Relaxed structures: CdSnP2

In CdSnP2, one Cd atom in 8 was replaced by Ca, Sc or Rh. All runs used one cell of 32 atoms, in which the atoms and the lattice relaxed.

CdSnP2 (I-42d), relaxed in HSE12s:
{"group": "I-42d", "cell": {"a": 5.932, "c": 11.568}, "sites": [["Cd", "4a", 0, 0, 0], ["P", "8d", 0.24, 0.75, 0.625], ["Sn", "4b", 0, 0, 0.5]]}

Ca substituting for Cd in CdSnP2 (I-42d), 1 in 8, relaxed in r2SCAN:
{"group": "I-4", "cell": {"a": 8.469, "c": 23.165}, "sites": [["Ca", "2d", 0, 0.5, 0.75], ["Cd", "2a", 0, 0, 0], ["Cd", "2b", 0, 0, 0.5], ["Cd", "2c", 0, 0.5, 0.25], ["Cd", "8g", 0.2471, 0.7485, 0.1241], ["P", "8g", 0.0024, 0.7427, 0.4395], ["P", "8g", 0.0036, 0.2456, 0.1881], ["P", "8g", 0.0054, 0.7476, 0.9367], ["P", "8g", 0.0065, 0.2343, 0.6828], ["Sn", "4e", 0, 0, 0.2513], ["Sn", "4f", 0, 0.5, 0.5024], ["Sn", "8g", 0.2454, 0.7456, 0.3763]]}

Ca substituting for Cd in CdSnP2 (I-42d), 1 in 8, relaxed in PBEsol:
{"group": "I-4", "cell": {"a": 8.403, "c": 23.1}, "sites": [["Ca", "2d", 0, 0.5, 0.75], ["Cd", "2a", 0, 0, 0], ["Cd", "2b", 0, 0, 0.5], ["Cd", "2c", 0, 0.5, 0.25], ["Cd", "8g", 0.247, 0.7487, 0.1242], ["P", "8g", 0.0001, 0.7444, 0.4396], ["P", "8g", 0.0016, 0.2475, 0.1881], ["P", "8g", 0.0036, 0.7497, 0.9367], ["P", "8g", 0.0051, 0.2356, 0.6825], ["Sn", "4e", 0, 0, 0.2514], ["Sn", "4f", 0, 0.5, 0.5025], ["Sn", "8g", 0.245, 0.7451, 0.3765]]}

Ca substituting for Cd in CdSnP2 (I-42d), 1 in 8, relaxed in r2SCAN+D3(BJ)-ATM:
{"group": "I-4", "cell": {"a": 8.435, "c": 23.068}, "sites": [["Ca", "2d", 0, 0.5, 0.75], ["Cd", "2a", 0, 0, 0], ["Cd", "2b", 0, 0, 0.5], ["Cd", "2c", 0, 0.5, 0.25], ["Cd", "8g", 0.247, 0.7486, 0.1241], ["P", "8g", 0.0022, 0.7428, 0.4395], ["P", "8g", 0.0034, 0.2458, 0.1881], ["P", "8g", 0.0052, 0.7479, 0.9367], ["P", "8g", 0.0063, 0.2345, 0.6828], ["Sn", "4e", 0, 0, 0.2513], ["Sn", "4f", 0, 0.5, 0.5024], ["Sn", "8g", 0.2453, 0.7455, 0.3763]]}

Ca substituting for Cd in CdSnP2 (I-42d), 1 in 8, relaxed in HSE12s:
{"group": "I-4", "cell": {"a": 8.461, "c": 23.128}, "sites": [["Ca", "2d", 0, 0.5, 0.75], ["Cd", "2a", 0, 0, 0], ["Cd", "2b", 0, 0, 0.5], ["Cd", "2c", 0, 0.5, 0.25], ["Cd", "8g", 0.2472, 0.7485, 0.1241], ["P", "8g", 0.0037, 0.7417, 0.4394], ["P", "8g", 0.0048, 0.2445, 0.188], ["P", "8g", 0.0064, 0.7464, 0.9367], ["P", "8g", 0.0074, 0.2333, 0.683], ["Sn", "4e", 0, 0, 0.2512], ["Sn", "4f", 0, 0.5, 0.5023], ["Sn", "8g", 0.2456, 0.7459, 0.3763]]}

Sc substituting for Cd in CdSnP2 (I-42d), 1 in 8, spin-polarized, relaxed in r2SCAN:
{"group": "I-4", "cell": {"a": 8.413, "c": 23.227}, "sites": [["Cd", "2a", 0, 0, 0], ["Cd", "2b", 0, 0, 0.5], ["Cd", "2c", 0, 0.5, 0.25], ["Cd", "8g", 0.2483, 0.2487, 0.8749], ["P", "8g", 0.0027, 0.7472, 0.4371], ["P", "8g", 0.0031, 0.7462, 0.9382], ["P", "8g", 0.0046, 0.2462, 0.1875], ["P", "8g", 0.006, 0.2503, 0.6871], ["Sc", "2d", 0, 0.5, 0.75], ["Sn", "4e", 0, 0, 0.2505], ["Sn", "4f", 0, 0.5, 0.0007], ["Sn", "8g", 0.2482, 0.2487, 0.1242]]}

Sc substituting for Cd in CdSnP2 (I-42d), 1 in 8, spin-polarized, relaxed in PBEsol:
{"group": "I-4", "cell": {"a": 8.351, "c": 23.134}, "sites": [["Cd", "2a", 0, 0, 0], ["Cd", "2b", 0, 0, 0.5], ["Cd", "2c", 0, 0.5, 0.25], ["Cd", "8g", 0.248, 0.249, 0.8747], ["P", "8g", 0.0003, 0.749, 0.4371], ["P", "8g", 0.0011, 0.748, 0.9382], ["P", "8g", 0.0027, 0.248, 0.1876], ["P", "8g", 0.0047, 0.2516, 0.687], ["Sc", "2d", 0, 0.5, 0.75], ["Sn", "4e", 0, 0, 0.2505], ["Sn", "4f", 0, 0.5, 0.0006], ["Sn", "8g", 0.2477, 0.2489, 0.124]]}

Sc substituting for Cd in CdSnP2 (I-42d), 1 in 8, spin-polarized, relaxed in r2SCAN+D3(BJ)-ATM:
{"group": "I-4", "cell": {"a": 8.38, "c": 23.127}, "sites": [["Cd", "2a", 0, 0, 0], ["Cd", "2b", 0, 0, 0.5], ["Cd", "2c", 0, 0.5, 0.25], ["Cd", "8g", 0.2483, 0.2487, 0.8748], ["P", "8g", 0.0024, 0.7474, 0.4371], ["P", "8g", 0.0028, 0.7463, 0.9382], ["P", "8g", 0.0044, 0.2463, 0.1875], ["P", "8g", 0.0058, 0.2503, 0.6871], ["Sc", "2d", 0, 0.5, 0.75], ["Sn", "4e", 0, 0, 0.2505], ["Sn", "4f", 0, 0.5, 0.0007], ["Sn", "8g", 0.2482, 0.2487, 0.1241]]}

Sc substituting for Cd in CdSnP2 (I-42d), 1 in 8, spin-polarized, relaxed in HSE12s:
{"group": "I-4", "cell": {"a": 8.412, "c": 23.135}, "sites": [["Cd", "2a", 0, 0, 0], ["Cd", "2b", 0, 0, 0.5], ["Cd", "2c", 0, 0.5, 0.25], ["Cd", "8g", 0.2487, 0.2492, 0.8748], ["P", "8g", 0.0041, 0.7458, 0.4371], ["P", "8g", 0.0042, 0.7448, 0.9381], ["P", "8g", 0.0056, 0.245, 0.1874], ["P", "8g", 0.0068, 0.2477, 0.6874], ["Sc", "2d", 0, 0.5, 0.75], ["Sn", "4e", 0, 0, 0.2502], ["Sn", "4f", 0, 0.5, 0.0006], ["Sn", "8g", 0.2486, 0.2488, 0.1243]]}

Rh substituting for Cd in CdSnP2 (I-42d), 1 in 8, relaxed in r2SCAN:
{"group": "I-4", "cell": {"a": 8.364, "c": 22.9}, "sites": [["Cd", "2a", 0, 0, 0], ["Cd", "2b", 0, 0, 0.5], ["Cd", "2c", 0, 0.5, 0.25], ["Cd", "8g", 0.2456, 0.7462, 0.6268], ["P", "8g", 0, 0.7304, 0.6965], ["P", "8g", 0.003, 0.7434, 0.9385], ["P", "8g", 0.0043, 0.2454, 0.1871], ["P", "8g", 0.0047, 0.7517, 0.4342], ["Rh", "2d", 0, 0.5, 0.75], ["Sn", "4e", 0, 0, 0.2501], ["Sn", "4f", 0, 0.5, 0.0037], ["Sn", "8g", 0.2431, 0.2559, 0.6277]]}

Rh substituting for Cd in CdSnP2 (I-42d), 1 in 8, relaxed in PBEsol:
{"group": "I-4", "cell": {"a": 8.302, "c": 22.824}, "sites": [["Cd", "2a", 0, 0, 0], ["Cd", "2b", 0, 0, 0.5], ["Cd", "2c", 0, 0.5, 0.25], ["Cd", "8g", 0.2461, 0.7463, 0.6266], ["P", "8g", 0.0014, 0.7453, 0.9384], ["P", "8g", 0.0026, 0.2471, 0.1873], ["P", "8g", 0.0029, 0.7287, 0.6963], ["P", "8g", 0.003, 0.7535, 0.4343], ["Rh", "2d", 0, 0.5, 0.75], ["Sn", "4e", 0, 0, 0.2505], ["Sn", "4f", 0, 0.5, 0.0037], ["Sn", "8g", 0.2425, 0.2558, 0.6278]]}

Rh substituting for Cd in CdSnP2 (I-42d), 1 in 8, relaxed in r2SCAN+D3(BJ)-ATM:
{"group": "I-4", "cell": {"a": 8.333, "c": 22.792}, "sites": [["Cd", "2a", 0, 0, 0], ["Cd", "2b", 0, 0, 0.5], ["Cd", "2c", 0, 0.5, 0.25], ["Cd", "8g", 0.2454, 0.7462, 0.6268], ["P", "8g", 0.0003, 0.7307, 0.6965], ["P", "8g", 0.003, 0.7435, 0.9385], ["P", "8g", 0.0041, 0.2456, 0.1871], ["P", "8g", 0.0045, 0.7519, 0.4341], ["Rh", "2d", 0, 0.5, 0.75], ["Sn", "4e", 0, 0, 0.2502], ["Sn", "4f", 0, 0.5, 0.0038], ["Sn", "8g", 0.2429, 0.2559, 0.6277]]}
